Relaxed structures: ScAlNb2O8

One point defect at a time was put into ScAlNb2O8: O vacancy (site 8 of 8); Nb vacancy (5-fold site); Al-on-Nb antisite (5-fold site). The perfect cell has 36 atoms. Its lattice was held, and the atoms relaxed.

A neutral O vacancy (site 8 of 8) in ScAlNb2O8 (Cm), 36-atom cell, relaxed in r2SCAN:
35
Lattice="2.0013 -3.8398 -6.3679 -4.2465 1.9199 -6.3905 6.2478 5.7597 0.0226" pbc="T T T"
O -1.016 -0.032 -11.448
Nb -1.427 -1.918 -11.143
O 1.316 -0.045 -9.58
O 1.386 3.84 -9.558
O 4.765 3.885 -9.323
Nb 1.179 -0.003 -7.794
Nb 1.202 3.839 -7.775
Al -1.384 1.916 -7.747
O 0.641 1.92 -7.658
O 0.614 -1.905 -7.57
Al 4.886 0.021 -7.573
Al 4.88 3.827 -7.512
O 5.262 1.92 -7.353
O -0.975 3.767 -7.37
O 3.009 -0.011 -7.283
O -0.979 0.075 -7.343
O -3.198 1.911 -7.347
O 3.008 3.861 -7.234
O 4.873 -0.03 -5.564
O 7.35 1.901 -5.565
O 1.099 0.063 -5.545
O 1.105 3.789 -5.509
O 4.871 3.869 -5.518
Sc -0.902 0.074 -5.193
Sc 5.395 1.915 -5.17
Sc -0.903 3.768 -5.223
O 3.248 1.921 -5.03
O 3.231 5.784 -4.985
Nb 2.871 -0.012 -4.945
Nb 2.863 3.846 -4.851
O -0.688 0.05 -3.187
O 2.776 -0.02 -3.14
O 2.764 3.818 -3.045
Nb 5.46 5.765 -1.367
O 4.858 3.827 -1.233

A neutral O vacancy (site 8 of 8) in ScAlNb2O8 (Cm), 36-atom cell, relaxed in PBEsol:
35
Lattice="1.9927 -3.8371 -6.3423 -4.2514 1.9185 -6.372 6.2441 5.7556 0.0298" pbc="T T T"
O -1.023 -0.036 -11.412
Nb -1.44 -1.917 -11.136
O 1.303 -0.051 -9.54
O 1.371 3.827 -9.518
O 4.756 3.875 -9.308
Nb 1.165 -0.003 -7.751
Al -1.392 1.914 -7.695
Nb 1.184 3.835 -7.732
O 0.628 1.917 -7.615
O 0.607 -1.905 -7.539
Al 4.877 0.017 -7.543
Al 4.872 3.828 -7.489
O -0.983 0.059 -7.319
O -3.216 1.91 -7.309
O 5.254 1.919 -7.322
O -0.977 3.78 -7.344
O 2.997 -0.013 -7.246
O 2.998 3.858 -7.2
O 4.867 -0.028 -5.529
O 1.091 0.054 -5.52
O 7.326 1.905 -5.53
O 1.095 3.793 -5.492
O 4.864 3.864 -5.485
Sc -0.903 0.066 -5.175
Sc -0.904 3.774 -5.2
Sc 5.374 1.913 -5.138
O 3.234 1.919 -5.012
O 3.228 5.785 -4.981
Nb 2.869 -0.015 -4.926
Nb 2.863 3.847 -4.85
O -0.694 0.069 -3.179
O 2.774 -0.022 -3.119
O 2.766 3.823 -3.043
Nb 5.443 5.762 -1.351
O 4.862 3.828 -1.226

A neutral O vacancy (site 8 of 8) in ScAlNb2O8 (Cm), 36-atom cell, relaxed in HSE06:
35
Lattice="1.9918 -3.8334 -6.3476 -4.244 1.9167 -6.3757 6.2358 5.7502 0.0281" pbc="T T T"
O -1.021 -0.028 -11.407
Nb -1.431 -1.915 -11.118
O 1.313 -0.041 -9.539
O 1.375 3.835 -9.52
O 4.749 3.874 -9.305
Nb 1.17 -0.002 -7.769
Nb 1.191 3.832 -7.752
Al -1.391 1.913 -7.728
O 0.611 -1.901 -7.552
Al 4.87 0.02 -7.551
O 0.638 1.917 -7.638
Al 4.864 3.821 -7.493
O 2.99 -0.009 -7.254
O -0.974 0.074 -7.322
O -3.206 1.91 -7.331
O 5.258 1.917 -7.325
O -0.969 3.762 -7.346
O 2.989 3.851 -7.211
O 4.85 -0.029 -5.537
O 1.094 0.061 -5.526
O 7.336 1.902 -5.543
O 1.1 3.782 -5.491
O 4.846 3.861 -5.495
Sc -0.91 0.072 -5.176
Sc 5.38 1.912 -5.151
Sc -0.91 3.764 -5.204
O 3.238 1.918 -5.007
O 3.221 5.771 -4.966
Nb 2.856 -0.009 -4.93
Nb 2.848 3.838 -4.839
O -0.687 0.041 -3.17
O 2.762 -0.018 -3.137
O 2.751 3.814 -3.045
Nb 5.447 5.756 -1.36
O 4.851 3.819 -1.226

A neutral Nb vacancy (5-fold site) in ScAlNb2O8 (Cm), 36-atom cell, spin-polarized, relaxed in r2SCAN:
35
Lattice="2.0013 -3.8398 -6.3679 -4.2465 1.9199 -6.3905 6.2478 5.7597 0.0226" pbc="T T T"
O -1.034 0.127 -11.054
O 1.433 -0.088 -9.562
O 1.464 3.825 -9.536
O 5.175 3.283 -9.13
Nb 1.124 -0.001 -7.813
Nb 1.169 3.861 -7.773
O 0.69 1.915 -7.688
O 0.566 -1.922 -7.587
Al 4.876 0.001 -7.592
Al -1.331 1.939 -7.639
O -0.987 -0.013 -7.479
O -0.96 3.868 -7.531
O 5.142 1.918 -7.37
Al 4.863 3.875 -7.366
O 2.968 -0.078 -7.215
O 3.002 3.938 -7.201
O -1.29 1.961 -5.825
O 4.893 -0.009 -5.652
O 7.325 2.012 -5.658
O 1.043 3.781 -5.556
O 1.027 0.003 -5.535
O 4.85 3.876 -5.487
Sc -0.998 0.164 -5.183
Sc -1 3.753 -5.166
Nb 2.844 -0.039 -5.072
Sc 5.437 1.923 -5.104
O 3.114 5.754 -4.953
O 3.26 1.916 -4.935
Nb 2.776 3.797 -4.864
O -0.884 0.259 -3.164
O 2.971 0.038 -3.13
O 2.676 3.92 -3.055
O 1.074 -0.036 -1.331
O 4.878 3.861 -1.285
Nb 5.525 5.732 -1.101

A neutral Nb vacancy (5-fold site) in ScAlNb2O8 (Cm), 36-atom cell, spin-polarized, relaxed in HSE06:
35
Lattice="1.9918 -3.8334 -6.3476 -4.244 1.9167 -6.3757 6.2358 5.7502 0.0281" pbc="T T T"
O -1.04 0.155 -11.048
O 1.414 -0.066 -9.534
O 1.466 3.828 -9.485
O 4.932 3.226 -9.103
Nb 1.113 -0.007 -7.797
O 0.678 1.912 -7.669
Nb 1.164 3.86 -7.735
O 0.565 -1.912 -7.594
Al 4.886 0.013 -7.575
Al -1.334 1.955 -7.593
O -0.991 -0.013 -7.453
O -0.945 3.87 -7.493
O 5.153 1.925 -7.357
Al 4.856 3.867 -7.331
O 2.958 -0.06 -7.206
O 2.986 3.92 -7.15
O -1.279 1.956 -5.788
O 4.879 -0.001 -5.638
O 7.298 1.989 -5.615
O 1.031 0.001 -5.538
O 1.043 3.759 -5.523
O 4.836 3.858 -5.459
Sc -0.978 0.152 -5.204
Sc -1.002 3.753 -5.157
Nb 2.843 -0.053 -5.099
Sc 5.415 1.913 -5.064
O 3.104 5.732 -4.993
O 3.255 1.9 -4.89
Nb 2.768 3.763 -4.846
O -0.828 0.211 -3.172
O 2.945 0.054 -3.117
O 2.683 3.92 -3.057
O 1.063 0.005 -1.301
O 4.89 3.864 -1.266
Nb 5.516 5.753 -1.058

A neutral Al-on-Nb antisite (5-fold site) in ScAlNb2O8 (Cm), 36-atom cell, spin-polarized, relaxed in r2SCAN:
36
Lattice="2.0013 -3.8398 -6.3679 -4.2465 1.9199 -6.3905 6.2478 5.7597 0.0226" pbc="T T T"
Al -1.369 -1.92 -11.328
O -1.075 -0.009 -11.239
O 1.401 0.02 -9.555
O 1.386 3.777 -9.55
O 4.822 3.824 -9.451
Nb 1.139 -0.012 -7.789
Nb 1.197 3.834 -7.772
O 0.615 -1.9 -7.6
Al 4.904 0.005 -7.575
Al -1.365 1.937 -7.563
O 0.611 1.906 -7.575
Al 4.877 3.81 -7.553
O -0.995 -0.004 -7.453
O 5.252 1.928 -7.361
O -0.974 3.829 -7.414
O 3.015 3.829 -7.257
O 2.995 -0.023 -7.205
O 4.894 -0.021 -5.599
O -1.538 1.934 -5.612
O 7.462 1.949 -5.574
O 1.076 0.027 -5.537
O 1.1 3.793 -5.515
O 4.842 3.852 -5.514
Sc -0.942 0.046 -5.158
Sc 5.514 1.924 -5.167
Sc -0.899 3.799 -5.174
Nb 2.874 -0.021 -5.052
O 3.248 1.879 -4.897
O 3.138 5.809 -4.946
Nb 2.844 3.915 -4.827
O -0.774 0.039 -3.198
O 2.901 0.011 -3.083
O 2.714 3.836 -3.027
Nb 5.474 5.758 -1.354
O 4.883 3.824 -1.248
O 1.046 0.012 -1.134

A neutral Al-on-Nb antisite (5-fold site) in ScAlNb2O8 (Cm), 36-atom cell, spin-polarized, relaxed in PBEsol:
36
Lattice="1.9927 -3.8371 -6.3423 -4.2514 1.9185 -6.372 6.2441 5.7556 0.0298" pbc="T T T"
Al -1.339 -1.914 -11.512
O -1.057 -0.049 -11.299
O 1.396 0.032 -9.507
O 1.264 3.84 -9.529
O 4.846 3.843 -9.512
Nb 1.17 0.015 -7.731
Nb 1.161 3.837 -7.742
O 0.585 -1.918 -7.639
O 0.624 1.917 -7.574
Al 4.875 3.853 -7.562
Al 4.855 -0.02 -7.515
Al -1.38 1.917 -7.549
O -0.983 -0.004 -7.396
O 5.258 1.925 -7.353
O -0.984 3.831 -7.355
O 3.012 3.856 -7.337
O 2.988 -0.031 -7.203
O -3.24 1.915 -7.201
O -1.399 1.91 -5.56
O 1.084 -0.024 -5.504
O 4.845 -0.011 -5.507
O 7.375 1.955 -5.491
O 1.112 3.835 -5.523
O 4.819 3.861 -5.525
Sc -0.907 0.029 -5.112
Sc 5.419 1.929 -5.15
Sc -0.895 3.804 -5.144
O 3.205 1.921 -4.991
O 3.173 5.808 -4.929
Nb 2.847 -0.036 -4.846
Nb 2.851 3.872 -4.826
O -0.598 -0.03 -3.135
O 2.75 0.006 -3.028
O 2.738 3.833 -3.02
Nb 5.419 5.732 -1.313
O 4.85 3.83 -1.201

A neutral Al-on-Nb antisite (5-fold site) in ScAlNb2O8 (Cm), 36-atom cell, spin-polarized, relaxed in HSE06 (doubtful):
36
Lattice="1.9918 -3.8334 -6.3476 -4.244 1.9167 -6.3757 6.2358 5.7502 0.0281" pbc="T T T"
Al -1.365 -1.915 -11.455
O -1.068 0.011 -11.256
O 1.389 0.049 -9.517
O 1.341 3.775 -9.51
O 4.811 3.829 -9.495
Nb 1.113 -0.002 -7.769
Nb 1.184 3.826 -7.747
O 0.6 -1.897 -7.612
Al 4.889 -0.005 -7.56
O 0.604 1.905 -7.561
Al 4.858 3.818 -7.565
Al -1.373 1.93 -7.491
O -0.996 -0.003 -7.427
O 5.263 1.932 -7.354
O -0.975 3.819 -7.383
O -3.221 1.94 -7.259
O 3.002 3.819 -7.262
O 2.972 -0.015 -7.188
O 4.864 -0.012 -5.591
O -1.446 1.921 -5.552
O 1.071 0.001 -5.546
O 7.385 1.941 -5.535
O 1.104 3.809 -5.509
O 4.812 3.84 -5.487
Sc -0.896 3.806 -5.154
Sc -0.933 0.028 -5.101
Nb 2.858 -0.028 -5.074
Sc 5.46 1.921 -5.14
O 3.212 1.858 -4.878
O 3.159 5.787 -4.948
Nb 2.837 3.907 -4.82
O -0.619 0.008 -3.137
O 2.801 -0.003 -3.044
O 2.71 3.835 -3.031
Nb 5.432 5.75 -1.314
O 4.867 3.82 -1.243
